Relaxed structures: HfVSi

In HfVSi, one Si atom in 8 was replaced by Al or Ge. All runs used one cell of 24 atoms, in which the atoms and the lattice relaxed.

Al substituting for Si in HfVSi (P4/nmm), 1 in 8, relaxed in r2SCAN (VASP):
{"group": "I4mm", "cell": {"a": 7.306, "c": 14.35}, "sites": [["Al", "2a", 0, 0, 0.6249], ["Hf", "2a", 0, 0, 0.4278], ["Hf", "2a", 0, 0, 0.9298], ["Hf", "4b", 0, 0.5, 0.4299], ["Hf", "8c", 0.2468, 0.2468, 0.069], ["Si", "2a", 0, 0, 0.1267], ["Si", "4b", 0, 0.5, 0.1262], ["Si", "8c", 0.2498, 0.2498, 0.3741], ["V", "8d", 0, 0.25, 0.2501], ["V", "8d", 0, 0.2527, 0.7514]]}

Al substituting for Si in HfVSi (P4/nmm), 1 in 8, relaxed in PBEsol (GPAW):
{"group": "I4mm", "cell": {"a": 7.279, "c": 14.3}, "sites": [["Al", "2a", 0, 0, 0.6246], ["Hf", "2a", 0, 0, 0.4278], ["Hf", "2a", 0, 0, 0.9299], ["Hf", "4b", 0, 0.5, 0.43], ["Hf", "8c", 0.2467, 0.2467, 0.0688], ["Si", "2a", 0, 0, 0.1266], ["Si", "4b", 0, 0.5, 0.1259], ["Si", "8c", 0.2498, 0.2498, 0.3744], ["V", "8d", 0, 0.2501, 0.2501], ["V", "8d", 0, 0.2526, 0.7515]]}

Ge substituting for Si in HfVSi (P4/nmm), 1 in 8, relaxed in r2SCAN (VASP):
{"group": "I4mm", "cell": {"a": 7.298, "c": 14.312}, "sites": [["Ge", "2a", 0, 0, 0.6251], ["Hf", "2a", 0, 0, 0.4286], ["Hf", "2a", 0, 0, 0.9301], ["Hf", "4b", 0, 0.5, 0.4305], ["Hf", "8c", 0.2483, 0.2483, 0.0692], ["Si", "2a", 0, 0, 0.1268], ["Si", "4b", 0, 0.5, 0.1263], ["Si", "8c", 0.2499, 0.2499, 0.3737], ["V", "8d", 0, 0.2502, 0.2501], ["V", "8d", 0, 0.252, 0.7509]]}

Ge substituting for Si in HfVSi (P4/nmm), 1 in 8, relaxed in PBEsol (GPAW):
{"group": "I4mm", "cell": {"a": 7.273, "c": 14.255}, "sites": [["Ge", "2a", 0, 0, 0.6251], ["Hf", "2a", 0, 0, 0.4287], ["Hf", "2a", 0, 0, 0.9302], ["Hf", "4b", 0, 0.5, 0.4305], ["Hf", "8c", 0.2483, 0.2483, 0.0692], ["Si", "2a", 0, 0, 0.1266], ["Si", "4b", 0, 0.5, 0.1261], ["Si", "8c", 0.25, 0.25, 0.3739], ["V", "8d", 0, 0.2502, 0.2501], ["V", "8d", 0, 0.2519, 0.7508]]}
